Relaxed structures: Sn2Ge5C

One point defect at a time was put into Sn2Ge5C: Ge vacancy (site 4 of 5); C interstitial; Sn interstitial. The perfect cell has 32 atoms. Its lattice was held, and the atoms relaxed.

A neutral C interstitial in Sn2Ge5C (Pm), 32-atom cell, relaxed in r2SCAN:
33
Lattice="4.6274 0 6.4743 -2.3557 7.9541 6.5037 -2.3557 -7.9541 6.5037" pbc="T T T"
Ge 0.02 0.047 2.446
Ge -1.171 1.998 3.24
Ge -0.893 -1.958 5.722
Ge -0.887 1.967 5.725
Sn 1.968 0.067 5.772
Sn -2.192 -4.056 6.453
C 0.98 -1.802 6.565
C 0.999 1.981 6.584
Ge 1.073 -1.911 8.658
Ge 1.058 1.993 8.71
Ge 1.201 -5.839 8.908
Ge -2.404 -0.034 8.932
Ge -2.319 -3.999 8.98
Ge -2.376 4.038 8.955
Ge -0.113 -0.011 9.616
Ge -3.478 2.009 9.602
Ge -0.04 -3.887 9.725
Ge 3.459 -1.93 9.697
Ge -0.106 3.98 9.691
Ge -3.356 1.855 11.936
Ge -3.208 -2.088 12.221
Sn -0.424 -0.365 12.237
Sn -0.31 -4.065 12.373
Sn -0.427 4.262 12.358
C -1.572 1.464 12.634
Sn -4.674 -0.097 12.928
Sn 2.247 -0.009 12.892
Sn 2.272 3.947 12.914
C -1.349 -2.204 13.105
C -1.132 2.431 13.456
Ge -1.292 -2.033 15.202
Ge -2.378 0.045 16.106
Ge 1.101 -2.025 16.202

A neutral C interstitial in Sn2Ge5C (Pm), 32-atom cell, relaxed in PBEsol:
33
Lattice="4.6393 0 6.4599 -2.3473 7.9232 6.4789 -2.3473 -7.9232 6.4789" pbc="T T T"
Ge 0.026 0.065 2.431
Ge -0.869 -1.959 5.708
Ge -0.85 1.954 5.71
Sn 1.966 0.068 5.754
Sn -2.169 -4.068 6.422
C 0.99 -1.784 6.555
C 1.018 1.973 6.577
Ge 1.092 -1.892 8.629
Ge 1.078 1.99 8.684
Ge 1.207 -5.798 8.891
Ge -2.302 -3.964 8.949
Ge -2.395 -0.023 8.888
Ge -2.356 4.057 8.898
Ge -0.107 -0.002 9.587
Ge -0.027 -3.848 9.711
Ge 3.463 -1.9 9.675
Ge 3.464 2.008 9.692
Ge -0.095 3.964 9.666
Ge -3.319 1.813 11.874
Ge -3.161 -2.103 12.182
Sn -0.416 -0.387 12.198
Sn -0.45 4.238 12.321
Sn -0.279 -4.06 12.353
C -1.554 1.426 12.603
Sn 2.258 -0.012 12.828
Sn 2.264 3.918 12.838
Sn 2.318 7.796 12.844
C -1.321 -2.215 13.084
C -1.123 2.411 13.418
Ge -1.267 -2.025 15.161
Ge -2.354 0.053 16.048
Ge 1.176 2.031 15.999
Ge 1.115 -2.002 16.159

A neutral Sn interstitial in Sn2Ge5C (Pm), 32-atom cell, relaxed in r2SCAN (doubtful: the result may have an error that comes from the set-up or the analysis):
33
Lattice="4.6274 0 6.4743 -2.3557 7.9541 6.5037 -2.3557 -7.9541 6.5037" pbc="T T T"
Ge 0.091 -0.035 2.868
Ge -1.093 -1.996 3.589
Ge 2.375 -0.105 3.644
Ge -1.036 1.995 3.592
Ge -0.626 -2.085 6.069
Ge -0.649 1.995 6.092
Sn 2.222 -0.043 6.245
Sn -2.086 -0.072 6.724
Sn -2.086 4.062 6.724
Sn -1.988 -7.778 6.82
Sn -1.988 -4.141 6.82
C 1.258 -2.087 6.846
C 1.241 1.995 6.875
Ge -0.116 -5.959 7.412
Ge 1.239 -2.083 8.919
Ge 1.248 1.995 8.942
Ge -2.282 0.006 9.328
Ge -2.282 3.984 9.328
Ge -2.265 -3.929 9.371
Ge 1.1 -5.959 9.551
Ge 0.12 -0.06 9.745
Ge 0.12 4.05 9.745
Ge 0.019 -3.859 10.147
Ge -3.449 -1.969 10.092
Sn -3.063 1.995 11.042
Sn -0.135 0.007 12.361
C -1.243 1.995 12.378
Sn -0.135 3.983 12.361
Ge -2.981 -1.88 12.573
Sn -0.134 -3.921 12.749
C -1.098 -1.877 13.349
Ge 0.914 1.995 14.674
Ge -1.117 -1.881 15.423

A neutral Sn interstitial in Sn2Ge5C (Pm), 32-atom cell, relaxed in PBEsol (doubtful: the result may have an error that comes from the set-up or the analysis):
33
Lattice="4.6393 0 6.4599 -2.3473 7.9232 6.4789 -2.3473 -7.9232 6.4789" pbc="T T T"
Ge 0.09 -0.027 2.831
Ge -1.103 -1.988 3.566
Ge 2.371 -0.099 3.638
Ge -1.052 1.987 3.583
Ge -0.589 -2.111 6.037
Ge -0.627 1.987 6.081
Sn 2.195 -0.053 6.246
Sn -1.999 -7.698 6.745
Sn -1.999 -4.174 6.745
Sn -2.067 -0.097 6.683
Sn -2.067 4.071 6.683
C 1.273 -2.103 6.828
C 1.247 1.987 6.865
Ge -0.06 -5.936 7.471
Ge 1.253 -2.093 8.882
Ge 1.255 1.987 8.92
Ge -2.258 -3.922 9.31
Ge -2.284 0.023 9.294
Ge -2.284 3.951 9.294
Ge 1.198 -5.936 9.629
Ge 0.124 -0.07 9.701
Ge 0.124 4.045 9.701
Ge -3.45 -1.961 10.045
Ge 0.024 -3.85 10.117
Sn -3.014 1.987 11.021
Sn -0.117 0.008 12.323
Sn -0.117 3.967 12.323
C -1.217 1.987 12.375
Ge -2.936 -1.838 12.516
Sn -0.152 -3.896 12.725
C -1.074 -1.846 13.307
Ge 0.922 1.987 14.566
Ge -1.094 -1.856 15.361
